Nb2Te3 (P21/m)

The starting structure is a calculated one from the Alexandria database (agm002166698).

Structure relaxed by r2SCAN in our DFT code. Relaxed separately: PBEsol (our DFT code) and the machine-learned potential PET-OMAD-S.

Computing times, on virtual CPUs of a shared AMD EPYC server
Method | k-points | One run
r2SCAN (our DFT code) | 5×9×4 | 1.8 min on 1 CPU
r2SCAN (VASP) | 5×9×4 | not given
PBEsol (our DFT code) | 5×9×4 | 51 s on 1 CPU
r2SCAN+SOC (our DFT code) | 5×9×4 | 82 s on 4 CPUs
HSE12s (VASP) | 3×5×2 | not given
HSE06 (VASP) | 3×5×2 | not given
PET-OMAD-S | n/a | under 1 s on 1 CPU
One run is the wall time to compute the 10-atom cell from scratch, at fixed geometry with those k-points, plus any analysis of its bands, orbitals and charges, which differs between methods.

The density of states is a broadened average over interpolated bands, and can be 20% or more from the value at the Fermi level itself.

data_Nb2Te3
_symmetry_space_group_name_H-M 'P21/m'
_symmetry_Int_Tables_number 11
_cell_length_a 7.178
_cell_length_b 3.684
_cell_length_c 9.933
_cell_angle_alpha 90
_cell_angle_beta 105.8
_cell_angle_gamma 90
loop_
_atom_site_label
_atom_site_fract_x
_atom_site_fract_y
_atom_site_fract_z
Nb1 0.1147 0.75 0.1333
Nb2 0.6712 0.25 0.503
Te1 0.476 0.25 0.7052
Te2 0.7286 0.75 0.0127
Te3 0.0333 0.25 0.3406

At 0 K, PBEsol finds no imaginary vibration at the zone centre.

Property | r2SCAN | PBEsol | PET-OMAD-S
Formation energy (eV/atom) | −0.525 | −0.478 | −0.456
Volume per atom (Å³) | 25.27 | 23.54 | 23.79
Bulk modulus (GPa) | n/a | 76 | 68
Density of states at E_F (states/eV per atom) | 0.46 | 0.47 | n/a
Shear modulus (GPa) | n/a | 44 | 36
Debye temperature from elasticity (K) | n/a | 270 | 245
Highest phonon at Γ (cm⁻¹) | n/a | 265 | 260

It has no band gap in r2SCAN, and the states at the Fermi level are mainly Nb d.